Relaxed structures: Ca4MgAg

One point defect at a time was put into Ca4MgAg: Mg-on-Ca antisite (4-fold site); Ca interstitial; Ag interstitial. The perfect cell has 24 atoms. Its lattice was held, and the atoms relaxed.

A neutral Mg-on-Ca antisite (4-fold site) in Ca4MgAg (P4/mmm), 24-atom cell, relaxed in r2SCAN:
{"group": "I4mm", "cell": {"a": 7.583, "c": 27.52}, "sites": [["Ag", "2a", 0, 0, 0.4977], ["Ag", "2a", 0, 0, 0.9996], ["Ag", "4b", 0, 0.5, 0.4964], ["Ca", "2a", 0, 0, 0.1658], ["Ca", "2a", 0, 0, 0.6819], ["Ca", "2a", 0, 0, 0.8223], ["Ca", "4b", 0, 0.5, 0.1746], ["Ca", "4b", 0, 0.5, 0.3289], ["Ca", "8c", 0.2475, 0.2475, 0.5628], ["Ca", "8c", 0.2484, 0.2484, 0.4325], ["Mg", "2a", 0, 0, 0.335], ["Mg", "8c", 0.2235, 0.2235, 0.2542]]}

A neutral Mg-on-Ca antisite (4-fold site) in Ca4MgAg (P4/mmm), 24-atom cell, relaxed in PBEsol:
{"group": "I4mm", "cell": {"a": 7.483, "c": 26.983}, "sites": [["Ag", "2a", 0, 0, 0.4979], ["Ag", "2a", 0, 0, 0.9995], ["Ag", "4b", 0, 0.5, 0.4968], ["Ca", "2a", 0, 0, 0.1657], ["Ca", "2a", 0, 0, 0.6805], ["Ca", "2a", 0, 0, 0.8235], ["Ca", "4b", 0, 0.5, 0.1735], ["Ca", "4b", 0, 0.5, 0.3295], ["Ca", "8c", 0.2477, 0.2477, 0.5632], ["Ca", "8c", 0.2486, 0.2486, 0.4325], ["Mg", "2a", 0, 0, 0.3354], ["Mg", "8c", 0.2269, 0.2269, 0.2538]]}

A neutral Ca interstitial in Ca4MgAg (P4/mmm), 24-atom cell, relaxed in r2SCAN:
25
Lattice="0 7.5828 0 -7.5828 0 0 3.7914 -3.7914 13.76" pbc="T T T"
Mg -3.558 0.149 0
Mg -2.98 2.985 0
Mg -0.144 3.579 0
Ca -5.04 5.052 0
Mg -7.482 7.474 0
Ca -5.497 1.989 2.106
Ca -1.993 5.501 2.112
Ca -1.598 1.605 2.414
Ca -5.993 5.984 2.871
Ca -3.742 3.74 5.028
Ca -3.708 0.026 5.167
Ca -0.028 3.705 5.172
Ca -0.083 0.08 5.353
Ag -5.709 5.707 6.651
Ag -5.649 1.855 6.878
Ag -1.858 5.647 6.882
Ag -1.918 1.915 7.109
Ca -3.875 3.871 8.408
Ca -3.82 -0.086 8.588
Ca 0.084 3.817 8.593
Ca 0.049 -0.052 8.732
Ca -2.201 2.193 10.889
Ca 2.194 -2.187 11.346
Ca 1.799 1.709 11.648
Ca -1.706 -1.803 11.654

A neutral Ca interstitial in Ca4MgAg (P4/mmm), 24-atom cell, relaxed in PBEsol:
25
Lattice="0 7.4833 0 -7.4833 0 0 3.7416 -3.7416 13.4915" pbc="T T T"
Mg -3.52 0.136 0
Mg -2.938 2.947 0
Mg -0.129 3.551 0
Ca -4.957 4.975 0
Mg -7.371 7.359 0
Ca -5.429 1.963 2.085
Ca -1.969 5.434 2.097
Ca -1.581 1.59 2.379
Ca -5.902 5.891 2.829
Ca -3.695 3.69 4.936
Ca -3.66 0.031 5.06
Ca -0.034 3.655 5.066
Ca -0.088 0.083 5.232
Ag -5.639 5.636 6.516
Ag -5.577 1.83 6.745
Ag -1.835 5.572 6.746
Ag -1.897 1.894 6.975
Ca -3.829 3.825 8.259
Ca -3.775 -0.087 8.425
Ca 0.082 3.773 8.431
Ca 0.047 -0.052 8.555
Ca -2.161 2.149 10.663
Ca 2.161 -2.152 11.112
Ca -1.687 -1.778 11.407
Ca 1.773 1.692 11.395

A neutral Ag interstitial in Ca4MgAg (P4/mmm), 24-atom cell, relaxed in r2SCAN:
{"group": "I4mm", "cell": {"a": 7.583, "c": 27.52}, "sites": [["Ag", "2a", 0, 0, 0.4034], ["Ag", "8c", 0.2442, 0.2442, 0.7465], ["Ca", "2a", 0, 0, 0.1799], ["Ca", "2a", 0, 0, 0.3011], ["Ca", "2a", 0, 0, 0.6832], ["Ca", "2a", 0, 0, 0.8128], ["Ca", "4b", 0, 0.5, 0.1857], ["Ca", "4b", 0, 0.5, 0.3156], ["Ca", "8c", 0.2389, 0.2389, 0.9262], ["Ca", "8c", 0.2492, 0.2492, 0.5793], ["Mg", "2a", 0, 0, 0.0067], ["Mg", "2a", 0, 0, 0.5032], ["Mg", "4b", 0, 0.5, 0.0033]]}

A neutral Ag interstitial in Ca4MgAg (P4/mmm), 24-atom cell, relaxed in PBEsol:
{"group": "I4mm", "cell": {"a": 7.483, "c": 26.983}, "sites": [["Ag", "2a", 0, 0, 0.4041], ["Ag", "8c", 0.2436, 0.2436, 0.7461], ["Ca", "2a", 0, 0, 0.1797], ["Ca", "2a", 0, 0, 0.3011], ["Ca", "2a", 0, 0, 0.6824], ["Ca", "2a", 0, 0, 0.8129], ["Ca", "4b", 0, 0.5, 0.1851], ["Ca", "4b", 0, 0.5, 0.3155], ["Ca", "8c", 0.2379, 0.2379, 0.9256], ["Ca", "8c", 0.2495, 0.2495, 0.5802], ["Mg", "2a", 0, 0, 0.007], ["Mg", "2a", 0, 0, 0.5045], ["Mg", "4b", 0, 0.5, 0.0035]]}
